Relaxed structures: BaV2MoO8

In BaV2MoO8, a fraction x of the Ba atoms was replaced by Sr. Every composition used one cell of 24 atoms with 2 of these sites, and the atoms and the lattice relaxed.

BaV2MoO8 (C2/m), spin-polarized, relaxed in PBEsol (VASP):
{"group": "C2/m", "cell": {"a": 9.591, "b": 5.533, "c": 7.076, "beta": 90.06}, "sites": [["Ba", "2a", 0, 0, 0], ["Mo", "2c", 0, 0, 0.5], ["O", "4i", 0.1611, 0, 0.6681], ["O", "4i", 0.1662, 0.5, 0.0176], ["O", "8j", 0.0808, 0.2419, 0.3315], ["V", "4i", "1/6", 0.5, 0.252]]}

BaSrV4Mo2O16 (C2/m), spin-polarized, unstable to distortion according to a learned potential, relaxed in r2SCAN (VASP):
{"group": "C2/m", "cell": {"a": 16.877, "b": 5.559, "c": 9.624, "beta": 124.5}, "sites": [["Ba", "2d", 0, 0.5, 0.5], ["Mo", "4i", 0.2446, 0, 0.2446], ["O", "4i", 0.0032, 0.5, 0.8181], ["O", "4i", 0.0068, 0, 0.3539], ["O", "4i", 0.1566, 0, 0.3167], ["O", "4i", 0.1751, 0.5, 0.8414], ["O", "8j", 0.154, 0.24, 0.0739], ["O", "8j", 0.1686, 0.2568, 0.5869], ["Sr", "2a", 0, 0, 0], ["V", "4i", 0.1216, 0.5, 0.9527], ["V", "4i", 0.1255, 0, 0.4618]]}

SrV2MoO8 (C2/m), spin-polarized, relaxed in PBEsol (VASP):
{"group": "C2/m", "cell": {"a": 9.58, "b": 5.524, "c": 6.698, "beta": 90.13}, "sites": [["Mo", "2c", 0, 0, 0.5], ["O", "4i", 0.1602, 0, 0.6807], ["O", "4i", 0.1657, 0.5, 0.9894], ["O", "8j", 0.0807, 0.2409, 0.3202], ["Sr", "2a", 0, 0, 0], ["V", "4i", 0.1667, 0.5, 0.2361]]}
